Monoclinic Na4Zr2Se3S3 from first principles

This crystal was modelled from Cu2ZrS3 (C2/m) by replacing 50% of the S by Se in an ordered pattern, then replacing Cu by Na.

Structure relaxed by PBEsol in our DFT code. Relaxed separately: the hybrid HSE06 (our DFT code) and the hybrid PBEsol0+SOC (our DFT code).

Computing times, on virtual CPUs of a shared AMD EPYC server
Method | k-points | One run
PBEsol (our DFT code) | 7×4×7 | 1.7 min on 1 CPU
r2SCAN (our DFT code) | 7×4×7 | 1.8 min on 1 CPU
HSE06 (our DFT code) | 4×3×4 | 96 s on 2 CPUs
PBEsol0+SOC (our DFT code) | 4×3×4 | 2.6 min on 16 CPUs
HSE06 (VASP) | 4×2×4 | not given
One run is the wall time to compute the 12-atom cell from scratch, at fixed geometry with those k-points, plus any analysis of its bands, orbitals and charges, which differs between methods. Semilocal runs correct the energies, forces and stresses of HSE06 (our DFT code) and PBEsol0+SOC (our DFT code) for a coarse k-mesh, and a single run's time leaves them out.

An atom moved by 1.2 Å as the cell relaxed, so its bonds may not be those that it was built with. The cell's proportions changed by 57% as it relaxed. The PBEsol0+SOC k-mesh misses a band edge, which was reached by a step of 0.22 eV along the PBEsol bands. The formation energy's elemental references include the S8 molecule. PBEsol0 is a global hybrid on PBEsol. The HSE06 k-mesh is coarse, which can put its gap about 0.05 eV off.

Property | PBEsol | HSE06 | PBEsol0+SOC
Band gap (eV) | 0.91 | 1.87 | 2.44
Formation energy (eV/atom) | −1.321 | −1.473 | n/a
Volume per atom (Å³) | 23.09 | 23.68 | 23.01
Bulk modulus (GPa) | 37 | n/a | n/a
Harmonic-mean hole mass (m_e) | 0.66 | n/a | n/a
Shear modulus (GPa) | 15 | n/a | n/a

In PBEsol the gap is indirect; the valence edge is mainly S p and Se p; the conduction edge is mainly Zr d.

At 0 K, PBEsol finds no imaginary vibration at the zone centre.

Monoclinic, Cm (No. 8), with a = 21.739 Å, b = 3.790 Å, c = 7.039 Å, β = 107.2°
Se 2a (0.8872, 0, 0.919), 2a (0.1134, 0, 0.088), 2a (0.2274, 0, 0.767)
S 2a (0.7729, 0, 0.214), 2a (0.5775, 0, 0.590), 2a (0.4220, 0, 0.414)
Na 2a (0.0031, 0, 0.285), 2a (0.9959, 0, 0.719), 2a (0.6738, 0, 0.414), 2a (0.3284, 0, 0.585)
Zr 2a (0.6598, 0, 0.896), 2a (0.3385, 0, 0.109)